Relaxed structures: InGaAsSb

One point defect at a time was put into InGaAsSb: As vacancy; O interstitial. The perfect cell has 32 atoms. Its lattice was held, and the atoms relaxed.

InGaAsSb (P2221), relaxed in r2SCAN+D4:
{"group": "P222_1", "cell": {"a": 6.093, "b": 6.136, "c": 6.07}, "sites": [["As", "2c", 0, 0.2699, 0.75], ["Ga", "2b", 0.2327, 0.5, 0], ["In", "2a", 0.2326, 0, 0.5], ["Sb", "2d", 0.5, 0.2678, 0.25]]}

A neutral As vacancy in InGaAsSb (P2221), 32-atom cell, relaxed in r2SCAN:
{"group": "C2", "cell": {"a": 17.271, "b": 12.317, "c": 12.19, "beta": 134.89}, "sites": [["As", "2a", 0, 0.3651, 0], ["As", "2b", 0, 0.3618, 0.5], ["As", "2b", 0, 0.8658, 0.5], ["As", "4c", 0.0031, 0.6293, 0.2604], ["As", "4c", 0.004, 0.1384, 0.2498], ["Ga", "4c", 0.1175, 0.2519, 0.9918], ["Ga", "4c", 0.1194, 0.7553, 0.4925], ["Ga", "4c", 0.1202, 0.255, 0.491], ["Ga", "4c", 0.1377, 0.7246, 0.9833], ["In", "4c", 0.0817, 0.9944, 0.1754], ["In", "4c", 0.1091, 0.0059, 0.7344], ["In", "4c", 0.1195, 0.5009, 0.7332], ["In", "4c", 0.1196, 0.4948, 0.2491], ["Sb", "4c", 0.2341, 0.877, 0.4691], ["Sb", "4c", 0.2441, 0.1359, 0.2509], ["Sb", "4c", 0.2491, 0.6332, 0.252], ["Sb", "4c", 0.25, 0.8743, 0.9976]]}

A neutral As vacancy in InGaAsSb (P2221), 32-atom cell, relaxed in PBEsol:
{"group": "C2", "cell": {"a": 17.208, "b": 12.261, "c": 12.143, "beta": 134.88}, "sites": [["As", "2a", 0, 0.3644, 0], ["As", "2b", 0, 0.3615, 0.5], ["As", "2b", 0, 0.8656, 0.5], ["As", "4c", 0.0036, 0.6294, 0.2612], ["As", "4c", 0.0049, 0.1374, 0.2499], ["Ga", "4c", 0.1177, 0.251, 0.9918], ["Ga", "4c", 0.1199, 0.7555, 0.4929], ["Ga", "4c", 0.1203, 0.2552, 0.4904], ["Ga", "4c", 0.1371, 0.7261, 0.9831], ["In", "4c", 0.0805, 0.9917, 0.1738], ["In", "4c", 0.109, 0.0066, 0.7339], ["In", "4c", 0.1192, 0.4948, 0.2483], ["In", "4c", 0.1196, 0.5015, 0.7328], ["Sb", "4c", 0.234, 0.878, 0.469], ["Sb", "4c", 0.2429, 0.135, 0.251], ["Sb", "4c", 0.249, 0.6338, 0.2523], ["Sb", "4c", 0.2495, 0.3754, 0.0025]]}

A neutral As vacancy in InGaAsSb (P2221), 32-atom cell, relaxed in r2SCAN+D4:
{"group": "C2", "cell": {"a": 17.2, "b": 12.271, "c": 12.139, "beta": 134.89}, "sites": [["As", "2a", 0, 0.3651, 0], ["As", "2b", 0, 0.3614, 0.5], ["As", "2b", 0, 0.8654, 0.5], ["As", "4c", 0.0032, 0.6296, 0.2605], ["As", "4c", 0.0043, 0.1381, 0.2498], ["Ga", "4c", 0.1176, 0.2517, 0.9917], ["Ga", "4c", 0.1196, 0.755, 0.4927], ["Ga", "4c", 0.1203, 0.2547, 0.491], ["Ga", "4c", 0.1357, 0.7266, 0.983], ["In", "4c", 0.0812, 0.993, 0.1746], ["In", "4c", 0.1092, 0.0061, 0.7342], ["In", "4c", 0.1194, 0.501, 0.7331], ["In", "4c", 0.1196, 0.4949, 0.2491], ["Sb", "4c", 0.234, 0.877, 0.469], ["Sb", "4c", 0.2436, 0.1355, 0.2506], ["Sb", "4c", 0.2488, 0.6336, 0.2516], ["Sb", "4c", 0.2498, 0.8744, 0.9975]]}

A neutral O interstitial in InGaAsSb (P2221), 32-atom cell, relaxed in r2SCAN:
33
Lattice="-6.1587 -6.1174 -6.0948 6.1587 6.1174 -6.0948 6.1587 -6.1174 -6.0948" pbc="T T T"
In 6.168 -4.651 -16.784
As 4.539 -6.043 -15.199
Ga 3.111 -4.657 -13.698
As 1.692 -6.084 -12.184
Sb 4.554 -3.033 -12.21
Ga 3.116 -7.498 -10.664
In 0.004 -4.663 -10.677
Ga 3.067 -1.438 -10.745
In 6.125 -4.646 -10.595
Ga 9.292 -1.312 -10.604
As 4.846 -0.316 -9.388
Sb 1.704 -9.18 -9.168
Sb 7.959 -3.122 -9.174
Sb 1.673 -3.031 -9.152
As -1.592 -6.127 -9.134
As 4.504 -6.091 -9.119
O 4.252 0.508 -7.936
In 0.076 -7.548 -7.641
Ga -2.987 -4.72 -7.61
Ga 3.117 -4.652 -7.626
In 6.363 -1.568 -7.593
In 0.032 -1.391 -7.618
Ga 2.932 1.619 -7.329
As -4.489 -6.089 -6.122
As 1.732 -6.094 -6.132
Sb -1.619 -3.023 -6.098
Sb 4.521 -2.996 -6.103
As 1.582 0.032 -5.988
Sb 4.535 3.202 -5.992
In 0.093 -4.657 -4.662
Ga 3.091 -1.378 -4.547
Sb 1.672 -3.049 -3.045
In 0.015 -1.409 -1.541

A neutral O interstitial in InGaAsSb (P2221), 32-atom cell, relaxed in PBEsol:
33
Lattice="-6.1303 -6.0963 -6.0717 6.1303 6.0963 -6.0717 6.1303 -6.0963 -6.0717" pbc="T T T"
In 6.13 -4.629 -16.726
As 4.524 -6.018 -15.138
Ga 3.096 -4.639 -13.646
Sb 4.528 -3.012 -12.166
As 1.681 -6.057 -12.138
Ga 3.048 -1.42 -10.702
Ga 3.101 -7.463 -10.628
In -0.004 -4.644 -10.639
In 6.085 -4.621 -10.552
Ga 9.246 -1.293 -10.566
As 4.835 -0.327 -9.342
Sb 7.938 -3.119 -9.152
Sb 1.706 -9.156 -9.145
As -1.576 -6.112 -9.098
As 4.483 -6.071 -9.08
Sb 1.666 -3.023 -9.124
O 4.245 0.466 -7.859
In 0.089 -7.531 -7.616
Ga -2.968 -4.714 -7.579
Ga 3.1 -4.636 -7.597
In 6.354 -1.579 -7.559
In 0.036 -1.389 -7.593
Ga 2.916 1.607 -7.302
As -4.477 -6.063 -6.101
As 1.715 -6.068 -6.108
Sb -1.618 -3.006 -6.08
Sb 4.491 -2.978 -6.083
As 1.56 0.036 -5.962
Sb 4.509 3.197 -5.974
In 0.079 -4.638 -4.642
Ga 3.074 -1.363 -4.532
Sb 1.669 -3.039 -3.042
In 0.021 -1.407 -1.539

A neutral O interstitial in InGaAsSb (P2221), 32-atom cell, relaxed in r2SCAN+D4:
33
Lattice="-6.1356 -6.0925 -6.0696 6.1356 6.0925 -6.0696 6.1356 -6.0925 -6.0696" pbc="T T T"
In 6.142 -4.634 -16.716
As 4.521 -6.014 -15.132
Ga 3.098 -4.635 -13.637
Sb 4.533 -3.015 -12.155
As 1.685 -6.06 -12.134
Ga 3.047 -1.426 -10.695
Ga 3.102 -7.467 -10.62
In 0 -4.648 -10.636
In 6.102 -4.627 -10.555
Ga 9.253 -1.3 -10.555
As 4.83 -0.317 -9.351
Sb 1.702 -9.15 -9.132
As -1.586 -6.107 -9.096
As 4.486 -6.067 -9.084
Sb 7.931 -3.112 -9.137
Sb 1.663 -3.021 -9.116
O 4.269 0.526 -7.895
In 0.079 -7.522 -7.611
Ga -2.975 -4.704 -7.578
Ga 3.106 -4.633 -7.598
In 6.339 -1.565 -7.56
In 0.03 -1.386 -7.588
Ga 2.927 1.612 -7.296
As -4.475 -6.064 -6.1
As 1.728 -6.07 -6.111
Sb -1.615 -3.01 -6.072
Sb 4.499 -2.983 -6.077
As 1.578 0.029 -5.967
Sb 4.515 3.195 -5.961
In 0.091 -4.642 -4.648
Ga 3.076 -1.374 -4.527
Sb 1.663 -3.04 -3.034
In 0.012 -1.406 -1.536
